Relaxed structures: Na3Cl2I

One point defect at a time was put into Na3Cl2I: Na vacancy (next to 3 Cl and 3 I); Na vacancy (next to 6 Cl); Cl vacancy. The perfect cell has 24 atoms. Its lattice was held, and the atoms relaxed.

A neutral Na vacancy (next to 3 Cl and 3 I) in Na3Cl2I (P-3m1), 24-atom cell, spin-polarized, relaxed in PBE (VASP):
{"group": "P3m1", "cell": {"a": 8.453, "c": 10.35}, "sites": [["Cl", "1a", 0, 0, 0.347], ["Cl", "1b", "1/3", "2/3", 0.6538], ["Cl", "3d", 0.0024, 0.5012, 0.3449], ["Cl", "3d", 0.3493, 0.1747, 0.6446], ["I", "1c", "2/3", "1/3", 0.0026], ["I", "3d", 0.1656, 0.3312, 0.9984], ["Na", "1b", "1/3", "2/3", 0.2051], ["Na", "1c", "2/3", "1/3", 0.4974], ["Na", "3d", 0.1616, 0.3233, 0.5119], ["Na", "3d", 0.3331, 0.1666, 0.206], ["Na", "3d", 0.5037, 0.0074, 0.7906]]}

A neutral Na vacancy (next to 6 Cl) in Na3Cl2I (P-3m1), 24-atom cell, spin-polarized, relaxed in PBE (VASP):
{"group": "P-3m1", "cell": {"a": 8.453, "c": 10.35}, "sites": [["Cl", "2d", "1/3", "2/3", 0.3446], ["Cl", "6i", 0.1745, 0.3491, 0.6562], ["I", "1a", 0, 0, 0], ["I", "3e", 0, 0.5, 0], ["Na", "2d", "1/3", "2/3", 0.7942], ["Na", "3f", 0, 0.5, 0.5], ["Na", "6i", 0.1609, 0.3219, 0.2215]]}

A neutral Cl vacancy in Na3Cl2I (P-3m1), 24-atom cell, spin-polarized, relaxed in PBE (VASP):
{"group": "P3m1", "cell": {"a": 8.453, "c": 10.35}, "sites": [["Cl", "1c", "2/3", "1/3", 0.346], ["Cl", "3d", 0, 0.5, 0.6524], ["Cl", "3d", 0.1662, 0.3324, 0.3484], ["I", "1b", "1/3", "2/3", 0.0022], ["I", "3d", 0.3325, 0.1662, 0.9992], ["Na", "1a", 0, 0, 0.1959], ["Na", "1b", "1/3", "2/3", 0.5005], ["Na", "1c", "2/3", "1/3", 0.8046], ["Na", "3d", 0.1687, 0.3374, 0.8058], ["Na", "3d", 0.3375, 0.1687, 0.4986], ["Na", "3d", 0.5001, 0.0002, 0.195]]}
